Relaxed structures: Ga6AlAsSb6

In Ga6AlAsSb6, a fraction x of the Ga atoms was replaced by In. Every composition used one cell of 14 atoms with 6 of these sites, and the atoms and the lattice relaxed.

In2Ga4AlAsSb6 (Cm), relaxed in PBEsol:
{"group": "Cm", "cell": {"a": 31.177, "b": 4.365, "c": 6.15, "beta": 101.36}, "sites": [["Al", "2a", 0.0029, 0, 0.9738], ["As", "2a", 0.0035, 0.5, 0.7618], ["Ga", "2a", 0.0667, 0.5, 0.5736], ["Ga", "2a", 0.1392, 0, 0.1447], ["Ga", "2a", 0.2871, 0, 0.2905], ["Ga", "2a", 0.3579, 0.5, 0.8621], ["In", "2a", 0.213, 0.5, 0.7184], ["In", "2a", 0.4332, 0, 0.4386], ["Sb", "2a", 0.0689, 0, 0.3272], ["Sb", "2a", 0.1369, 0.5, 0.8973], ["Sb", "2a", 0.2133, 0, 0.4399], ["Sb", "2a", 0.289, 0.5, 0.0501], ["Sb", "2a", 0.3564, 0, 0.6169], ["Sb", "2a", 0.4321, 0.5, 0.1552]]}

In2Ga4AlAsSb6 (Cm), relaxed in HISS:
{"group": "Cm", "cell": {"a": 31.101, "b": 4.339, "c": 6.154, "beta": 101.39}, "sites": [["Al", "2a", 0.0027, 0, 0.9749], ["As", "2a", 0.0034, 0.5, 0.76], ["Ga", "2a", 0.0669, 0.5, 0.5745], ["Ga", "2a", 0.1394, 0, 0.1452], ["Ga", "2a", 0.2871, 0, 0.2906], ["Ga", "2a", 0.3578, 0.5, 0.8621], ["In", "2a", 0.2131, 0.5, 0.7183], ["In", "2a", 0.433, 0, 0.4383], ["Sb", "2a", 0.069, 0, 0.3266], ["Sb", "2a", 0.1371, 0.5, 0.8972], ["Sb", "2a", 0.2133, 0, 0.4408], ["Sb", "2a", 0.2889, 0.5, 0.0498], ["Sb", "2a", 0.3564, 0, 0.6163], ["Sb", "2a", 0.4319, 0.5, 0.1554]]}

In4Ga2AlAsSb6 (Cm), relaxed in PBEsol:
{"group": "Cm", "cell": {"a": 31.732, "b": 4.446, "c": 6.273, "beta": 101.31}, "sites": [["Al", "2a", 0.0024, 0, 0.0307], ["As", "2a", 0, 0.5, 0.23], ["Ga", "2a", 0.1421, 0, 0.1382], ["Ga", "2a", 0.2845, 0, 0.2811], ["In", "2a", 0.0665, 0.5, 0.5611], ["In", "2a", 0.2129, 0.5, 0.708], ["In", "2a", 0.358, 0.5, 0.8524], ["In", "2a", 0.4333, 0, 0.4275], ["Sb", "2a", 0.0704, 0, 0.8376], ["Sb", "2a", 0.1401, 0.5, 0.3719], ["Sb", "2a", 0.2134, 0, 0.9775], ["Sb", "2a", 0.2856, 0.5, 0.5153], ["Sb", "2a", 0.3555, 0, 0.1184], ["Sb", "2a", 0.4354, 0.5, 0.7003]]}

In4Ga2AlAsSb6 (Cm), relaxed in HISS:
{"group": "Cm", "cell": {"a": 31.657, "b": 4.418, "c": 6.28, "beta": 101.36}, "sites": [["Al", "2a", 0.0021, 0, 0.0289], ["As", "2a", 0.0001, 0.5, 0.2326], ["Ga", "2a", 0.1421, 0, 0.1376], ["Ga", "2a", 0.2846, 0, 0.2808], ["In", "2a", 0.0669, 0.5, 0.5612], ["In", "2a", 0.213, 0.5, 0.7081], ["In", "2a", 0.3578, 0.5, 0.8523], ["In", "2a", 0.4332, 0, 0.4275], ["Sb", "2a", 0.0703, 0, 0.8375], ["Sb", "2a", 0.1404, 0.5, 0.3727], ["Sb", "2a", 0.2134, 0, 0.9772], ["Sb", "2a", 0.2855, 0.5, 0.5158], ["Sb", "2a", 0.3555, 0, 0.118], ["Sb", "2a", 0.435, 0.5, 0.6997]]}

In5GaAlAsSb6 (Cm), relaxed in PBEsol:
{"group": "Cm", "cell": {"a": 32.07, "b": 4.489, "c": 6.317, "beta": 101.32}, "sites": [["Al", "2a", 0.4999, 0.5, 0.027], ["As", "2a", 0.4988, 0, 0.2251], ["Ga", "2a", 0.2873, 0, 0.2826], ["In", "2a", 0.0637, 0.5, 0.5594], ["In", "2a", 0.1424, 0, 0.1387], ["In", "2a", 0.2155, 0.5, 0.7107], ["In", "2a", 0.3576, 0.5, 0.8514], ["In", "2a", 0.4335, 0, 0.4276], ["Sb", "2a", 0.066, 0, 0.8286], ["Sb", "2a", 0.1399, 0.5, 0.3998], ["Sb", "2a", 0.218, 0, 0.976], ["Sb", "2a", 0.2865, 0.5, 0.5113], ["Sb", "2a", 0.3568, 0, 0.1159], ["Sb", "2a", 0.434, 0.5, 0.6959]]}

In5GaAlAsSb6 (Cm), relaxed in HISS:
{"group": "Cm", "cell": {"a": 31.996, "b": 4.461, "c": 6.323, "beta": 101.36}, "sites": [["Al", "2a", 0.4999, 0.5, 0.0253], ["As", "2a", 0.499, 0, 0.2281], ["Ga", "2a", 0.2871, 0, 0.282], ["In", "2a", 0.0642, 0.5, 0.5596], ["In", "2a", 0.1423, 0, 0.1385], ["In", "2a", 0.2155, 0.5, 0.7107], ["In", "2a", 0.3576, 0.5, 0.8514], ["In", "2a", 0.4332, 0, 0.4272], ["Sb", "2a", 0.0662, 0, 0.8284], ["Sb", "2a", 0.1402, 0.5, 0.3995], ["Sb", "2a", 0.2178, 0, 0.9756], ["Sb", "2a", 0.2865, 0.5, 0.5124], ["Sb", "2a", 0.3567, 0, 0.1158], ["Sb", "2a", 0.4338, 0.5, 0.6956]]}

In6AlAsSb6 (Imm2), relaxed in PBEsol:
{"group": "Imm2", "cell": {"a": 4.533, "b": 31.792, "c": 6.363}, "sites": [["Al", "2a", 0, 0, 0.0243], ["As", "2b", 0, 0.5, 0.7223], ["In", "4d", 0, 0.1397, 0.9956], ["In", "4d", 0, 0.2873, 0.9971], ["In", "4d", 0, 0.4361, 0.9934], ["Sb", "4d", 0, 0.0649, 0.7573], ["Sb", "4d", 0, 0.2135, 0.7537], ["Sb", "4d", 0, 0.3612, 0.7546]]}

In6AlAsSb6 (Imm2), relaxed in HISS:
{"group": "Imm2", "cell": {"a": 4.506, "b": 31.706, "c": 6.37}, "sites": [["Al", "2a", 0, 0, 0.9774], ["As", "2b", 0, 0.5, 0.2744], ["In", "4d", 0, 0.1399, 0.0044], ["In", "4d", 0, 0.2871, 0.0031], ["In", "4d", 0, 0.4357, 0.0067], ["Sb", "4d", 0, 0.0652, 0.2425], ["Sb", "4d", 0, 0.2135, 0.2468], ["Sb", "4d", 0, 0.3609, 0.2456]]}
